Relaxed structures from a DFT study of interstitial B in MgF2 (P42/mnm)

They can include metastable forms and reference structures, such as a clean host or a free molecule. Learned potentials proposed many of the starting structures, and made any amorphous part.

A periodic cell (BF128Mg64, atomic moments summing to 0.6 μB), relaxed in r2SCAN:
193
Lattice="-9.2388 -9.2388 0 9.2388 -9.2388 0 0 -9.2388 12.1788" pbc="T T T"
F -1.436 -15.221 0.018
F 3.11 -15.149 0.004
Mg -4.628 -13.844 0.012
F -3.227 -12.434 0.025
F 1.375 -12.429 0.008
F -1.41 -10.63 0.028
F 3.209 -10.624 0.003
Mg 0.016 -9.241 0.012
Mg 9.203 -9.228 0.013
F -3.178 -7.901 -0.001
F 1.417 -7.843 0.006
F -3.214 -3.235 -0.001
F 1.152 -16.912 0.092
Mg -0.076 -13.777 0.051
F -5.953 -10.776 0.076
Mg -4.541 -9.411 0.143
F -0.968 -17.603 1.549
Mg -2.319 -16.166 1.527
Mg 2.302 -16.166 1.522
F -3.714 -14.768 1.529
F 0.9 -14.714 1.539
F 3.722 -12.927 1.526
Mg 6.932 -11.553 1.514
Mg 2.312 -11.544 1.527
F 0.909 -10.151 1.536
F 5.533 -10.153 1.506
F -8.315 -10.138 1.508
F -0.903 -8.332 1.534
F 3.717 -8.321 1.51
Mg -2.315 -6.944 1.517
Mg 2.316 -6.925 1.523
F -3.734 -5.557 1.504
F 0.907 -5.535 1.516
F -0.909 -3.715 1.515
F -5.543 -12.981 1.556
F -0.924 -12.928 1.579
Mg -6.951 -11.585 1.552
Mg -2.295 -11.56 1.568
F -5.527 -8.352 1.605
F -3.672 -10.191 1.655
Mg 0.008 -18.479 3.038
F -3.226 -17.071 3.046
F -1.396 -15.253 3.045
F 3.213 -15.249 3.043
Mg 4.618 -13.86 3.037
F 6.027 -12.471 3.029
F 7.856 -10.652 3.03
F 3.221 -10.629 3.043
Mg 4.623 -9.237 3.015
F 1.401 -7.841 3.042
F -1.412 -6.023 3.035
Mg -0.008 -4.635 3.033
F 1.392 -17.066 3.052
Mg -4.615 -13.874 3.064
Mg 0.012 -13.858 3.073
F -7.848 -12.478 3.064
F -3.21 -12.481 3.08
F 1.402 -12.449 3.055
F -6.016 -10.661 3.066
F -1.387 -10.643 3.081
Mg -4.631 -9.241 3.113
Mg 0.003 -9.237 3.057
F -3.217 -7.851 3.055
F 3.218 -6.024 3.052
F 0.932 -19.398 4.546
F 8.333 -12.959 4.55
Mg 6.941 -11.554 4.542
F 5.54 -10.154 4.521
F 3.712 -8.32 4.528
F -0.891 -17.569 4.559
F 3.713 -17.558 4.602
Mg -2.292 -16.173 4.556
Mg 2.318 -16.158 4.567
F -3.708 -14.789 4.582
F 0.921 -14.76 4.587
F 5.517 -14.778 4.556
F -5.519 -12.963 4.587
F -0.894 -12.938 4.584
F 3.714 -12.942 4.561
Mg -6.919 -11.568 4.579
Mg -2.305 -11.556 4.592
Mg 2.314 -11.543 4.566
F -3.708 -10.16 4.61
F 0.915 -10.142 4.58
F -0.908 -8.323 4.577
Mg -2.317 -6.932 4.565
Mg 2.306 -6.934 4.567
F 0.904 -5.546 4.552
F 6.044 -12.487 6.05
Mg 4.624 -9.226 6.01
F -1.366 -19.886 6.053
F 3.219 -19.875 6.095
Mg 0.044 -18.491 6.064
Mg 4.618 -18.477 6.117
F -3.184 -17.088 6.074
F 1.435 -17.084 6.079
F 6.013 -17.077 6.094
F -6.027 -15.256 6.094
F 7.823 -15.254 6.079
F -1.393 -15.226 6.069
F 3.219 -15.241 6.095
Mg -4.606 -13.882 6.105
Mg 4.62 -13.853 6.08
Mg 0.018 -13.839 6.101
F -7.832 -12.472 6.092
F -3.2 -12.489 6.11
F 1.413 -12.442 6.103
F -1.396 -10.64 6.11
F 3.225 -10.628 6.071
Mg -0.001 -9.233 6.098
F 1.402 -7.838 6.093
Mg 0.003 -4.633 6.06
F -3.671 -19.467 7.442
F -5.495 -17.598 7.538
F -0.796 -17.525 7.545
F -0.91 -22.176 7.562
Mg -2.274 -20.813 7.559
Mg 2.319 -20.79 7.613
F 0.92 -19.401 7.607
F 3.715 -17.561 7.625
Mg -6.932 -16.156 7.62
Mg -2.234 -16.163 7.577
Mg 2.314 -16.164 7.612
Mg 6.922 -16.162 7.608
F -8.387 -14.772 7.591
F 0.916 -14.76 7.619
F 5.524 -14.759 7.607
F -5.5 -12.925 7.597
F -0.893 -12.934 7.623
F 3.724 -12.919 7.607
Mg -2.311 -11.555 7.625
Mg 2.33 -11.516 7.614
F -3.707 -10.153 7.628
F 0.921 -10.129 7.629
F -0.93 -8.334 7.612
F -3.747 -14.844 7.658
Mg -4.378 -18.617 8.975
F -2.863 -17.307 9.023
Mg -0.06 -23.029 9.091
F -3.217 -21.673 9.106
F 1.385 -21.681 9.128
F -1.411 -19.861 9.095
F 3.22 -19.873 9.137
Mg 0.003 -18.462 9.117
Mg 4.619 -18.473 9.143
F 1.417 -17.077 9.135
F 6.013 -17.066 9.138
F -7.928 -17.015 9.11
F -1.391 -15.231 9.129
F 3.221 -15.244 9.134
F 7.804 -15.221 9.125
F -6.27 -15.032 9.137
Mg -4.664 -13.856 9.144
Mg 0.021 -13.837 9.14
Mg 4.62 -13.846 9.129
F -3.224 -12.478 9.136
F 1.424 -12.42 9.144
F -1.401 -10.644 9.146
F 3.282 -10.586 9.139
Mg -0.019 -9.237 9.139
F -4.958 -16.906 9.819
F -3.674 -19.414 10.64
F 0.898 -19.393 10.65
Mg -2.278 -16.2 10.634
F -3.718 -14.791 10.649
F 3.719 -12.935 10.649
F 0.705 -23.854 10.668
F -0.953 -22.124 10.653
F 3.723 -22.148 10.671
Mg -2.304 -20.775 10.655
Mg 2.301 -20.776 10.658
F 5.527 -19.394 10.656
F -0.849 -17.555 10.678
F 3.715 -17.561 10.657
F 8.31 -17.551 10.65
Mg 2.314 -16.165 10.658
Mg 6.916 -16.143 10.658
Mg -7.298 -15.961 10.695
F 0.915 -14.765 10.654
F 5.525 -14.742 10.66
F -0.904 -12.942 10.655
Mg -2.32 -11.563 10.656
Mg 2.334 -11.521 10.678
F 0.932 -10.11 10.675
B -5.662 -17.409 10.867
Mg 4.609 -23.092 12.177
Mg 4.619 -18.475 12.171
F 6.015 -17.072 12.172
F -1.409 -15.262 12.171
F 3.219 -15.248 12.177
Mg -0.004 -13.865 12.173
F 1.387 -12.46 12.176
F -1.405 -10.644 12.168

A periodic cell (BF128Mg64, charge +2, atomic moments summing to 0.6 μB), relaxed in r2SCAN:
193
Lattice="-9.2388 -9.2388 0 9.2388 -9.2388 0 0 -9.2388 12.1788" pbc="T T T"
Mg 0.01 -18.479 0.039
F -1.414 -15.244 0.007
Mg -4.622 -13.831 0.016
F 6.001 -12.435 0.015
F 7.838 -10.62 0.008
Mg -4.65 -9.253 0.004
Mg 4.6 -9.211 -0.001
F 1.41 -7.828 0.004
F 6.013 -7.84 0.007
F -1.436 -6.015 0.015
Mg -0.041 -4.635 0.066
F 1.38 -3.26 0.054
F -0.906 -17.55 1.535
Mg -2.329 -16.17 1.523
Mg 2.307 -16.153 1.516
F -3.731 -14.767 1.523
F 0.895 -14.776 1.496
F -5.534 -12.93 1.524
F -0.924 -12.933 1.492
F 3.708 -12.92 1.523
Mg -2.323 -11.533 1.514
Mg 2.304 -11.538 1.486
Mg 6.916 -11.528 1.533
F -8.328 -10.151 1.539
F -3.742 -10.152 1.521
F 0.907 -10.149 1.508
F 5.499 -10.144 1.527
F -5.547 -8.322 1.522
F -0.913 -8.314 1.512
F 3.697 -8.313 1.527
Mg -2.337 -6.934 1.526
Mg 2.303 -6.915 1.532
F -3.732 -5.524 1.524
Mg -6.936 -11.545 1.565
F 0.888 -5.542 1.555
F -0.929 -3.694 1.559
F 1.414 -17.066 3.043
F -1.431 -15.25 3.034
Mg -0.034 -13.87 2.985
Mg 4.617 -13.825 3.031
F 1.385 -12.492 2.998
F -3.238 -12.441 3.033
F -1.404 -10.621 3.038
Mg -4.642 -9.217 3.049
Mg 0.005 -9.239 3.008
Mg 4.592 -9.246 3.045
F -3.234 -7.841 3.041
F -1.422 -6.006 3.042
Mg 0.005 -18.458 3.055
F -3.24 -17.096 3.057
F 3.189 -15.196 3.064
Mg -4.628 -13.847 3.051
F -7.841 -12.46 3.071
F 6.014 -12.439 3.067
F -6.031 -10.614 3.069
F 3.181 -10.647 3.072
F 7.821 -10.597 3.051
F 1.409 -7.856 3.058
F 3.215 -6.014 3.053
Mg -0.011 -4.614 3.069
Mg -2.325 -16.167 4.54
F 0.829 -14.791 4.548
F 5.509 -14.797 4.538
F -0.952 -12.923 4.495
Mg 2.242 -11.626 4.499
Mg -2.339 -11.521 4.544
F -0.912 -8.32 4.514
Mg -2.308 -6.931 4.544
F 0.908 -19.368 4.578
F -0.9 -17.534 4.572
F 3.724 -17.484 4.606
Mg 2.285 -16.125 4.551
F -3.718 -14.766 4.57
F -5.527 -12.93 4.576
F 3.751 -12.884 4.643
F 8.336 -12.926 4.579
Mg -6.936 -11.537 4.586
Mg 6.952 -11.515 4.563
F 0.915 -10.178 4.599
F 5.459 -10.178 4.618
F -3.718 -10.128 4.566
F 3.687 -8.353 4.602
Mg 2.304 -6.916 4.568
F 0.894 -5.54 4.584
Mg -0.187 -13.865 5.988
F 1.383 -12.65 5.97
Mg -0.052 -9.175 6.01
Mg 0.001 -23.08 6.094
F 1.402 -21.684 6.104
F -1.412 -19.82 6.092
F 3.221 -19.844 6.098
Mg 0.002 -18.456 6.086
Mg -4.553 -18.384 6.098
F -3.187 -17.063 6.087
F 1.413 -17.043 6.078
F -1.454 -15.26 6.092
F -6.026 -15.246 6.084
Mg 4.795 -13.876 6.063
Mg -4.624 -13.842 6.09
F -3.189 -12.457 6.088
F 6.107 -12.457 6.088
F -1.358 -10.643 6.1
Mg -4.603 -9.235 6.085
F -3.173 -7.86 6.088
F 1.405 -7.859 6.107
F -1.398 -6.028 6.083
F 3.099 -15.033 6.222
F 3.033 -10.462 6.409
F -0.893 -22.165 7.614
Mg -2.268 -20.753 7.613
Mg 2.312 -20.769 7.614
F -3.74 -19.382 7.612
F 0.925 -19.34 7.613
F -5.486 -17.497 7.614
F -0.881 -17.513 7.613
F 3.761 -17.522 7.611
Mg 2.301 -16.28 7.612
Mg -2.327 -16.161 7.614
Mg 6.981 -16.202 7.613
Mg -6.929 -16.117 7.614
F -8.348 -14.771 7.613
F -3.72 -14.763 7.614
F 5.571 -14.837 7.613
F 0.88 -14.715 7.614
Mg 2.184 -13.293 7.615
F -5.518 -12.927 7.614
F -0.884 -12.938 7.614
F 3.997 -12.919 7.612
Mg -2.32 -11.536 7.613
B 2.337 -10.788 7.611
F -3.696 -10.136 7.613
F 1.087 -10.096 7.615
F -0.86 -8.381 7.613
F 3.041 -10.466 8.807
F 3.096 -15.029 8.996
Mg 0.004 -23.079 9.134
F -3.132 -21.7 9.137
F 1.405 -21.683 9.126
F -1.413 -19.821 9.134
F 3.222 -19.841 9.129
Mg 0 -18.456 9.139
Mg 4.637 -18.47 9.14
Mg -4.554 -18.387 9.129
F -7.832 -17.097 9.119
F -3.189 -17.066 9.139
F 6.068 -17.097 9.14
F 1.413 -17.042 9.147
F -1.456 -15.261 9.137
F 7.843 -15.265 9.144
F -6.023 -15.248 9.143
Mg -4.625 -13.841 9.139
F -3.191 -12.455 9.139
F -1.355 -10.643 9.128
Mg -0.189 -13.866 9.241
Mg 4.794 -13.878 9.162
Mg -0.047 -9.176 9.215
F 1.381 -12.65 9.258
F 0.9 -24.014 10.643
F -0.901 -22.166 10.649
Mg 2.306 -20.771 10.643
F -3.783 -19.423 10.61
F 0.907 -19.366 10.648
F -5.556 -17.6 10.626
F 3.725 -17.48 10.619
F 3.748 -12.892 10.584
F 0.921 -10.18 10.626
F 3.714 -22.163 10.652
Mg -2.287 -20.758 10.662
F 5.522 -19.362 10.659
F 8.332 -17.559 10.711
F -0.903 -17.535 10.653
Mg -6.931 -16.155 10.66
Mg -2.33 -16.169 10.687
Mg 6.938 -16.169 10.682
Mg 2.28 -16.127 10.676
F -3.718 -14.763 10.656
F 0.827 -14.791 10.681
F 5.509 -14.801 10.686
F -0.956 -12.925 10.735
Mg 2.239 -11.634 10.733
Mg -2.339 -11.518 10.682
F 3.219 -24.491 12.174
Mg -0.003 -23.089 12.159
Mg 4.611 -23.082 12.176
F -3.226 -21.682 12.158
F 1.402 -21.693 12.158
F -6.056 -19.897 12.158
F -1.421 -19.839 12.175
F 3.207 -19.843 12.16
Mg -0.001 -18.459 12.171
F -7.826 -17.094 12.168
F -3.246 -17.1 12.169
F 3.186 -15.198 12.162

A periodic cell (BF52Mg26, charge -1, atomic moments summing to 1 μB), relaxed in r2SCAN:
79
Lattice="9.2388 0 -3.0447 0 4.6194 -9.1341 4.6194 9.2388 0" pbc="T T T"
F 8.364 5.563 -10.687
Mg 6.931 6.947 -10.698
F 10.077 8.274 -10.738
Mg 11.578 11.554 -10.679
F 10.16 12.946 -10.68
F 8.464 10.222 -10.629
Mg 4.619 4.617 -9.173
Mg 9.283 4.638 -9.176
F 1.442 5.996 -9.181
F 6.052 5.994 -9.18
F 10.663 6.026 -9.191
F 3.218 7.834 -9.155
F 7.819 7.866 -9.183
Mg 9.285 9.221 -9.171
F 6.048 10.601 -9.195
F 10.703 10.622 -9.151
F 7.825 12.469 -9.164
F 12.446 12.534 -9.177
Mg 4.625 9.215 -9.139
F 5.501 3.671 -7.688
F 3.741 5.559 -7.653
F 8.438 5.563 -7.664
Mg 2.281 6.919 -7.672
Mg 6.963 6.913 -7.655
F 10.101 8.274 -7.673
F 8.371 10.134 -7.65
F 13.009 10.329 -7.656
Mg 6.936 11.494 -7.66
F 5.519 8.28 -7.635
F 3.785 10.21 -7.637
Mg 11.562 11.605 -7.646
F 5.535 12.919 -7.638
F 2.981 8.037 -6.271
F 3.249 3.154 -6.184
Mg 4.64 4.594 -6.156
Mg 9.357 4.614 -6.164
F 6.237 5.778 -6.228
F 10.77 6.025 -6.156
F 7.861 3.277 -6.114
F 7.864 7.842 -6.149
Mg 4.591 9.195 -6.069
Mg 9.303 9.217 -6.12
F 6.067 10.565 -6.111
F 10.657 10.679 -6.118
F 12.029 8.306 -5.991
F 3.534 5.313 -4.74
F 8.555 5.561 -4.661
Mg 2.361 2.305 -4.617
Mg 6.926 2.364 -4.591
F 0.945 3.678 -4.638
F 5.503 3.697 -4.605
F 10.185 3.694 -4.598
Mg 7.12 6.811 -4.631
Mg 2.424 7.023 -4.618
Mg 11.549 6.968 -4.595
F 8.376 10.159 -4.601
F 8.38 1.047 -4.507
F 10.03 8.246 -4.529
B 5.048 7.651 -4.383
F 4.521 6.846 -3.27
F 1.428 1.437 -3.072
F 6.041 1.389 -3.082
F 3.254 3.227 -3.076
F 7.83 3.26 -3.075
Mg 9.249 4.641 -3.071
Mg 4.638 4.713 -3.092
F 12.453 7.884 -3.073
Mg 9.237 9.244 -3.06
F 6.477 5.647 -3.04
F 10.69 6.007 -3.049
F 7.876 7.829 -3.05
Mg 4.529 9.39 -3.014
Mg 2.348 2.326 -1.561
Mg 6.95 6.915 -1.578
F 3.734 0.923 -1.55
F 5.485 3.673 -1.546
F 3.667 5.489 -1.469
F 5.544 8.366 -1.497
Mg 0.021 0.012 -0.011

A periodic cell (BF52Mg26, charge -2, atomic moments summing to 0.4 μB), relaxed in r2SCAN:
79
Lattice="9.2388 0 -3.0447 0 4.6194 -9.1341 4.6194 9.2388 0" pbc="T T T"
F 8.292 5.497 -10.668
Mg 6.938 6.944 -10.681
F 10.227 8.432 -10.656
F 10.208 13.047 -10.672
F 8.279 10.144 -10.621
Mg 11.558 11.567 -10.592
F 10.54 6.218 -9.255
Mg 9.274 4.696 -9.166
F 1.335 6.048 -9.166
F 3.32 7.756 -9.159
F 7.898 7.821 -9.161
Mg 4.615 9.235 -9.153
F 7.848 12.445 -9.158
Mg 4.64 4.622 -9.141
F 6.047 6.044 -9.126
Mg 9.278 9.257 -9.129
F 5.994 10.67 -9.122
F 10.568 10.742 -9.129
F 12.561 12.443 -9.121
Mg 4.617 13.799 -9.125
F 12.579 9.729 -7.918
F 5.564 3.693 -7.681
Mg 2.335 6.925 -7.696
F 5.611 8.345 -7.662
F 0.978 3.756 -7.621
F 3.684 5.442 -7.618
F 8.406 5.554 -7.621
Mg 6.993 6.913 -7.618
F 10.167 8.341 -7.615
F 3.665 10.062 -7.627
F 8.302 10.105 -7.631
Mg 6.954 11.547 -7.603
Mg 11.741 11.492 -7.545
F 3.348 7.645 -6.202
B 9.281 2.3 -6.108
F 3.321 3.124 -6.126
F 7.528 3.607 -6.075
Mg 4.698 4.542 -6.104
Mg 9.445 4.559 -6.082
F 6.027 6.038 -6.115
F 10.644 6.111 -6.089
F 7.858 7.851 -6.095
Mg 4.639 9.148 -6.138
Mg 9.264 9.266 -6.089
F 5.965 10.655 -6.113
F 10.632 10.671 -6.108
F 1.339 4.143 -4.855
Mg 7.076 2.267 -4.62
F 3.747 5.502 -4.602
F 8.379 5.577 -4.555
Mg 2.334 6.907 -4.627
Mg 6.947 6.937 -4.574
F 5.51 8.296 -4.59
F 8.344 10.183 -4.632
Mg 2.182 2.374 -4.526
F 5.554 3.693 -4.523
Mg 11.55 6.956 -4.526
F 10.146 8.367 -4.547
F 10.525 4.117 -4.283
F 12.563 9.752 -4.305
Mg 4.629 4.606 -3.06
F 6.033 6.02 -3.056
F 3.239 7.749 -3.059
Mg 4.439 9.294 -3.073
F 6.388 10.254 -3.063
F 5.951 1.512 -3.025
F 3.269 3.201 -3.043
F 7.927 3.215 -3.042
Mg 9.249 4.723 -3.009
F 10.55 6.215 -2.951
F 7.867 7.833 -3.032
Mg 9.19 9.334 -3.05
F 12.582 7.663 -2.946
Mg 2.164 2.368 -1.608
F 3.723 0.939 -1.461
F 5.594 3.768 -1.517
F 3.719 5.524 -1.533
Mg 6.899 6.958 -1.532
F 5.481 8.312 -1.531

A periodic cell (BF52Mg26, charge -2, atomic moments summing to 0.5 μB), relaxed in r2SCAN:
79
Lattice="9.2388 0 -3.0447 0 4.6194 -9.1341 4.6194 9.2388 0" pbc="T T T"
F 8.208 9.969 -10.797
Mg 6.866 6.949 -10.653
F 10.179 13.021 -10.672
F 8.008 5.407 -10.56
F 10.177 8.46 -10.579
Mg 11.503 11.575 -10.611
F 8.312 11.927 -9.335
Mg 9.226 4.677 -9.203
F 3.279 8.153 -9.18
Mg 4.443 4.67 -9.106
F 5.922 6.087 -9.129
F 7.798 7.862 -9.129
Mg 9.142 9.342 -9.143
Mg 4.678 9.389 -9.121
F 10.636 10.634 -9.105
F 6.079 10.694 -9.145
F 12.358 12.501 -9.051
B 1.497 5.674 -8.988
F 10.647 6.055 -9.037
F 2.484 4.416 -8.625
Mg 6.945 11.752 -7.702
F 5.463 3.752 -7.594
F 8.3 5.564 -7.63
Mg 6.87 6.937 -7.623
Mg 11.526 6.999 -7.626
Mg 2.427 7.115 -7.631
F 5.546 8.41 -7.586
F 10.096 8.387 -7.617
F 3.723 10.237 -7.572
F 8.244 10.157 -7.562
F 12.953 10.208 -7.576
Mg 11.497 11.58 -7.599
F 5.194 12.62 -7.465
F 4.011 5.865 -7.425
F 3.205 3.322 -6.095
F 7.791 3.258 -6.084
Mg 9.209 4.64 -6.133
Mg 4.64 4.697 -6.058
F 10.603 6.043 -6.121
F 7.832 7.849 -6.099
Mg 4.652 9.339 -6.058
Mg 9.188 9.273 -6.106
F 6.1 10.65 -6.078
F 10.541 10.706 -6.117
F 6.126 5.997 -6.035
F 3.217 7.987 -6.021
F 10.157 3.756 -4.652
F 12.685 10.029 -4.695
Mg 6.888 2.321 -4.591
Mg 2.309 2.362 -4.578
F 0.881 3.741 -4.59
F 5.503 3.727 -4.563
F 8.36 5.536 -4.572
Mg 11.489 6.91 -4.604
Mg 6.964 6.951 -4.566
F 5.545 8.348 -4.574
F 10.109 8.335 -4.608
F 8.333 10.182 -4.571
F 3.723 5.597 -4.54
F 1.404 1.437 -3.12
F 5.975 1.456 -3.087
F 7.846 3.154 -3.082
F 3.218 3.278 -3.058
Mg 9.28 4.52 -3.071
F 6.066 5.976 -3.122
F 7.876 7.843 -3.067
F 12.299 7.772 -3.074
F 3.159 7.862 -3.077
Mg 9.265 9.252 -3.062
Mg 4.612 4.662 -3.041
F 10.585 6.013 -3.042
Mg 13.554 9.195 -3.048
Mg 4.651 9.256 -3.002
F 5.421 8.062 -1.688
F 3.812 0.971 -1.628
F 3.741 5.628 -1.56
Mg 6.971 6.892 -1.574
Mg 2.338 2.335 -1.454
F 5.556 3.796 -1.531

A periodic cell (BF52Mg26, charge -2, atomic moments summing to 0.4 μB), relaxed in r2SCAN:
79
Lattice="9.2388 0 -3.0447 0 4.6194 -9.1341 4.6194 9.2388 0" pbc="T T T"
F 10.123 8.302 -10.667
F 8.39 10.199 -10.658
Mg 11.631 11.535 -10.656
F 8.434 5.568 -10.617
Mg 6.983 6.928 -10.59
F 10.145 12.891 -10.624
F 3.025 7.96 -9.238
Mg 4.566 9.226 -9.198
F 10.825 10.567 -9.196
F 7.772 12.544 -9.164
Mg 0.032 4.634 -9.107
Mg 4.638 4.606 -9.111
Mg 9.33 4.579 -9.113
F 6.11 5.931 -9.143
F 1.433 6.016 -9.15
F 10.683 6.031 -9.125
F 7.825 7.919 -9.116
Mg 9.309 9.267 -9.141
F 6.058 10.565 -9.141
F 12.479 12.494 -9.146
F 5.109 7.93 -7.916
F 8.726 10.563 -7.867
F 0.969 3.737 -7.656
F 8.325 5.524 -7.673
F 3.761 10.128 -7.664
F 5.55 3.689 -7.605
F 3.723 5.532 -7.609
Mg 2.35 6.959 -7.637
Mg 6.855 7.045 -7.554
Mg 11.547 6.99 -7.584
F 10.148 8.39 -7.596
F 12.992 10.128 -7.595
Mg 6.976 11.418 -7.562
Mg 11.61 11.537 -7.631
F 3.214 3.249 -6.085
F 7.832 3.255 -6.08
Mg 4.62 4.61 -6.082
Mg 9.186 4.695 -6.093
F 6.042 5.95 -6.078
F 10.641 6.029 -6.069
F 8.176 7.483 -6.062
F 3.156 7.882 -6.093
Mg 4.761 9.076 -6.099
B 7.046 9.061 -6.07
Mg 9.231 9.472 -6.056
F 10.777 10.651 -6.067
F 5.672 11.009 -6.095
F 12.283 7.954 -5.99
Mg 2.36 2.16 -4.63
F 10.059 3.693 -4.587
F 3.705 5.557 -4.565
Mg 6.853 7.034 -4.582
F 8.393 0.979 -4.523
Mg 6.942 2.331 -4.515
F 0.937 3.747 -4.487
F 5.538 3.717 -4.549
F 8.296 5.527 -4.499
Mg 11.484 6.967 -4.543
F 10.12 8.382 -4.506
F 5.126 7.946 -4.278
F 8.758 10.59 -4.265
F 1.435 1.317 -3.052
Mg 4.6 4.63 -3.058
F 3.131 3.317 -3.02
F 7.831 3.253 -2.996
Mg 9.236 4.63 -3.042
F 6.088 5.942 -2.991
F 10.665 6.009 -3.037
F 7.81 7.907 -3.011
F 12.454 7.874 -3.033
Mg 4.556 9.232 -3.001
Mg 9.286 9.273 -2.981
F 6.225 1.309 -2.938
Mg 2.265 2.325 -1.573
F 5.487 3.658 -1.561
F 3.723 5.61 -1.552
F 3.759 0.974 -1.472
Mg 6.935 6.935 -1.508
F 5.479 8.295 -1.494

A periodic cell (BF52Mg26, charge +3), relaxed in r2SCAN:
79
Lattice="9.2388 0 -3.0447 0 4.6194 -9.1341 4.6194 9.2388 0" pbc="T T T"
F 8.328 5.444 -10.746
F 10.102 8.321 -10.676
F 10.174 12.926 -10.706
Mg 6.957 6.882 -10.647
F 8.332 10.184 -10.617
Mg 11.464 11.445 -10.628
F 3.123 8.097 -9.255
F 10.61 5.993 -9.199
F 12.416 12.418 -9.165
Mg 4.685 4.62 -9.099
Mg 9.187 4.588 -9.134
F 6.046 6.013 -9.145
F 1.421 6.109 -9.143
F 7.85 7.823 -9.141
Mg 9.238 9.206 -9.121
Mg 4.819 9.264 -9.12
F 10.641 10.574 -9.106
F 6.09 10.717 -9.132
F 7.828 12.561 -9.123
Mg 0.254 4.628 -9.018
F 8.285 5.523 -7.655
F 3.735 5.646 -7.651
Mg 11.427 6.856 -7.658
F 3.752 10.209 -7.679
F 8.316 10.176 -7.66
F 5.526 3.717 -7.57
Mg 6.928 6.938 -7.615
Mg 2.332 7.027 -7.604
F 5.531 8.324 -7.591
Mg 11.524 11.527 -7.62
Mg 6.974 11.577 -7.591
F 5.519 12.882 -7.553
F 10.145 8.321 -7.534
F 12.965 10.117 -7.55
Mg 9.051 4.596 -6.157
Mg 9.134 9.334 -6.154
F 3.214 3.303 -6.073
Mg 4.581 4.733 -6.108
F 10.617 5.895 -6.098
F 6.058 6.022 -6.087
F 7.905 7.841 -6.07
Mg 4.602 9.278 -6.117
F 6.067 10.632 -6.056
F 10.584 10.64 -6.086
F 7.821 3.119 -6.045
F 3.162 7.894 -6.044
F 12.407 7.919 -5.756
Mg 2.322 2.406 -4.589
Mg 6.742 2.409 -4.579
F 10.124 3.727 -4.567
F 5.437 3.776 -4.585
F 8.318 5.494 -4.564
Mg 6.97 6.936 -4.595
F 5.55 8.299 -4.632
F 10.534 8.516 -4.567
B 11.927 8.504 -4.575
F 12.564 9.825 -4.586
F 0.849 3.699 -4.548
F 3.73 5.657 -4.497
F 8.379 10.194 -4.526
F 12.415 7.931 -3.39
Mg 4.856 9.277 -3.181
F 5.99 1.408 -3.053
F 7.823 3.129 -3.106
Mg 4.774 4.712 -3.053
F 10.648 5.894 -3.055
F 7.888 7.891 -3.083
F 1.475 1.476 -3.038
Mg 9.076 4.598 -2.977
F 6.117 6.094 -3.035
Mg 9.198 9.31 -2.959
F 3.101 3.519 -2.872
F 5.592 3.699 -1.552
F 3.755 0.959 -1.464
Mg 2.365 2.254 -1.501
Mg 2.228 5.104 -1.544
F 3.98 5.642 -1.503
Mg 6.999 6.994 -1.508
F 5.551 8.466 -1.544

A periodic cell (BF52Mg26, charge +3), relaxed in HSE06:
79
Lattice="9.2388 0 -3.0447 0 4.6194 -9.1341 4.6194 9.2388 0" pbc="T T T"
Mg 6.891 7.091 -10.677
F 10.059 8.384 -10.702
Mg 11.47 11.339 -10.716
F 8.279 10.226 -10.617
F 10.263 12.956 -10.626
F 8.122 5.369 -10.523
F 10.671 6.071 -9.233
F 3.129 7.848 -9.15
Mg 4.608 9.289 -9.156
Mg 6.528 4.536 -9.13
Mg 9.424 4.591 -9.12
B 3.026 5.018 -9.119
F 1.709 5.647 -9.093
F 5.934 6.272 -9.147
F 7.862 7.866 -9.148
Mg 9.199 9.272 -9.116
F 10.624 10.612 -9.114
F 6.028 10.715 -9.134
F 12.454 12.381 -9.144
F 7.641 12.873 -9.113
F 3.621 5.501 -7.95
F 8.088 5.381 -7.813
F 5.659 3.714 -7.632
Mg 6.912 7.095 -7.606
F 10.147 8.337 -7.637
F 5.536 8.444 -7.621
F 3.66 10.064 -7.602
F 12.968 10.108 -7.57
F 8.319 10.194 -7.604
F 5.488 12.92 -7.632
Mg 2.294 7.226 -7.514
Mg 11.542 11.37 -7.533
Mg 6.86 11.469 -7.541
F 3.204 3.256 -6.159
F 10.539 6 -6.173
F 5.949 6.074 -6.189
F 7.816 3.156 -6.091
Mg 4.708 4.546 -6.091
Mg 9.126 4.608 -6.112
F 7.851 7.841 -6.101
Mg 9.239 9.222 -6.078
F 3.28 7.843 -6.042
Mg 4.647 9.252 -6.046
F 10.62 10.595 -6.025
F 5.99 10.669 -6.031
F 3.692 5.503 -4.659
Mg 2.345 2.285 -4.561
F 5.548 3.699 -4.565
F 10.033 3.739 -4.552
F 8.227 5.541 -4.624
Mg 11.47 6.855 -4.626
Mg 6.898 6.969 -4.603
F 10.147 8.29 -4.58
F 8.35 0.905 -4.469
Mg 6.907 2.279 -4.534
F 0.92 3.716 -4.53
Mg 2.325 6.936 -4.547
F 5.564 8.372 -4.537
F 8.341 10.119 -4.519
F 3.272 3.219 -3.091
Mg 4.6 4.665 -3.102
Mg 9.09 4.692 -3.068
F 5.972 6.046 -3.122
F 10.53 5.983 -3.1
Mg 9.31 9.146 -3.06
F 1.447 1.417 -2.956
F 5.969 1.404 -2.957
F 7.829 3.209 -3.043
F 12.372 7.679 -3.042
F 3.22 7.805 -3.021
F 7.83 7.861 -2.982
Mg 13.646 9.054 -3.021
Mg 4.627 9.233 -3.009
Mg 2.258 2.582 -1.637
F 3.633 5.48 -1.552
Mg 6.811 6.878 -1.614
F 5.519 3.828 -1.546
F 5.482 8.307 -1.476
F 3.588 0.873 -1.168
